Crystal record: La3ScAl2O9 (P4/mmm)

This crystal was modelled from La3FeAl2O9 (P4/mmm; itself made from LaAlO3 by substitution) by replacing Fe by Ti, then replacing Ti by Sc.

Method
VASP relaxed the cell in PBE, with PBE PAW potentials (O, Al, Sc_sv, La), a 520 eV cutoff, Gaussian smearing of 0.1 eV. A copy was also relaxed with the machine-learned potential PET-OMat-S.

Computing times, on virtual CPUs of a shared server
Method | k-points | One run
PBE (VASP) | 9×9×3 | 2.8 min on 4 CPUs
PET-OMat-S | n/a | under 1 s on 1 CPU
One run is the wall time to compute the 15-atom cell from scratch, at fixed geometry with those k-points, plus any analysis of its bands, orbitals and charges, which differs between methods.

A machine-learned potential finds that this structure, once disturbed, distorts and gains at least 20 meV per atom.

Structure
data_La3ScAl2O9
_symmetry_space_group_name_H-M 'P4/mmm'
_symmetry_Int_Tables_number 123
_cell_length_a 3.928
_cell_length_b 3.928
_cell_length_c 11.586
_cell_angle_alpha 90
_cell_angle_beta 90
_cell_angle_gamma 90
loop_
_atom_site_label
_atom_site_fract_x
_atom_site_fract_y
_atom_site_fract_z
O1 0 0.5 0.3387
O2 0 0 0.1805
O3 0 0.5 0
O4 0 0 0.5
Al1 0 0 0.3397
Sc1 0 0 0
La1 0.5 0.5 0.1753
La2 0.5 0.5 0.5

Stability
At 0 K, PET-OMat-S finds it unstable, with imaginary vibration at the zone centre (down to 144i cm⁻¹).

Properties
Property | Method and value
Band gap (eV) | PBE gives 2.97
Formation energy (eV/atom) | PBE gives −3.300
Volume per atom (Å³) | PBE gives 11.92, PET-OMat-S gives 11.91
Bulk modulus (GPa) | PET-OMat-S gives 177
Harmonic-mean electron mass (m_e) | PBE gives 0.634
Harmonic-mean hole mass (m_e) | PBE gives 0.78

In PBE the gap is direct; the valence edge is mainly O p; the conduction edge is mainly La d.